Crystal record: K3AlP2 (Ibam)

This crystal was derived from Na3AlP2 (Ibam) by replacing Na by K.

Method
We optimised the atoms and lattice with plane-wave r2SCAN, keeping the symmetry. For comparison we relaxed it with the hybrid HSE06 and PBEsol.

Computing times, on virtual CPUs of a shared AMD EPYC server
Method | k-points | One run
r2SCAN | 7×7×7 | 2.2 min on 1 CPU
PBEsol | 7×7×7 | 97 s on 1 CPU
r2SCAN+SOC | 7×7×7 | 74 s on 4 CPUs
PBE0 | 3×3×3 | 36 s on 2 CPUs
HSE06 | 7×7×7 | 33 s on 16 CPUs
One run is the wall time to compute the 12-atom cell from scratch, at fixed geometry with those k-points, plus any analysis of its bands, orbitals and charges, which differs between methods. Semilocal runs correct the energies, forces and stresses of PBE0 for a coarse k-mesh, and a single run's time leaves them out.

The formation energy's elemental references include orthorhombic P.

Structure
The crystal is orthorhombic (Ibam). Its primitive cell in POSCAR format:
K3AlP2
1.0
-3.8388 7.0544 3.2028
3.8388 -7.0544 3.2028
3.8388 7.0544 -3.2028
K Al P
6 2 4
Direct
0.75 0.75 0
0.25 0.25 0
0.8174 0.7022 0.5197
0.1826 0.2978 0.4803
0.6826 0.2022 0.8848
0.3174 0.7978 0.1152
0.75 0.25 0.5
0.25 0.75 0.5
0.0894 0.6754 0.7648
0.9106 0.3246 0.2352
0.4106 0.1754 0.5859
0.5894 0.8246 0.4141

Stability
At 0 K, r2SCAN finds no imaginary vibration at the zone centre.

Properties
Property | r2SCAN | HSE06 | PBEsol
Band gap (eV) | 1.27 | 1.58 | 0.91
Formation energy (eV/atom) | −0.640 | −0.564 | −0.502
Volume per atom (Å³) | 28.91 | 29.08 | 28.37
Bulk modulus (GPa) | n/a | n/a | 23
Harmonic-mean electron mass (m_e) | 0.252 | 0.240 | 0.212
Harmonic-mean hole mass (m_e) | 1.10 | 1.09 | 1.03

In r2SCAN the gap is direct; the valence edge is mainly P p; the conduction edge is mainly K s and P s. PBE0 typically makes a semiconductor's gap 0.5 eV too wide. The hybrid PBE0 in a DFT program disagrees on the band gap, giving 2.23 eV.